Crystal record: YAg2GaAl (P4/nmm)

The starting structure is a calculated one from the Open Quantum Materials Database.

How was it computed?
r2SCAN: meta-GGA DFT (VASP), gave the structure
PBEsol: plane-wave DFT (Quantum ESPRESSO), relaxed for itself
PET-OMAD-S: machine-learned potential, relaxed for itself

Computing times, on virtual CPUs of a shared Intel Xeon server
Method | k-points | One run
r2SCAN (VASP) | 7×7×3 | not given
r2SCAN (GPAW) | 7×7×3 | 4.5 min on 8 CPUs
PBEsol (Quantum ESPRESSO) | 7×7×3 | not given
PET-OMAD-S | n/a | under 1 s on 1 CPU
One run is the wall time to compute the 10-atom cell from scratch, at fixed geometry with those k-points, plus any analysis of its bands, orbitals and charges, which differs between methods.

The density of states is a broadened average over interpolated bands, and can be 20% or more from the value at the Fermi level itself.

Where are the atoms?
The crystal is tetragonal (P4/nmm). Its primitive cell in POSCAR format:
YAg2GaAl
1.0
4.1776 0 0
0 4.1776 0
0 0 11.2659
Al Ga Y Ag
2 2 2 4
Direct
0 0 0.5
0.5 0.5 0.5
0.5 0 0.8587
0 0.5 0.1413
0.5 0 0.2494
0 0.5 0.7506
0 0 0
0.5 0.5 0
0.5 0 0.6371
0 0.5 0.3629

What does the calculation predict?
Property | r2SCAN | PBEsol | PET-OMAD-S
Formation energy (eV/atom) | −0.382 | −0.392 | −0.396
Volume per atom (Å³) | 19.66 | 19.21 | 19.12
Bulk modulus (GPa) | n/a | n/a | 90
Density of states at E_F (states/eV per atom) | 0.50 | 0.53 | n/a
Highest phonon at Γ (cm⁻¹) | n/a | 292 | 294

It has no band gap in r2SCAN.

What is known of its stability?
At 0 K, PBEsol finds no imaginary vibration at the zone centre.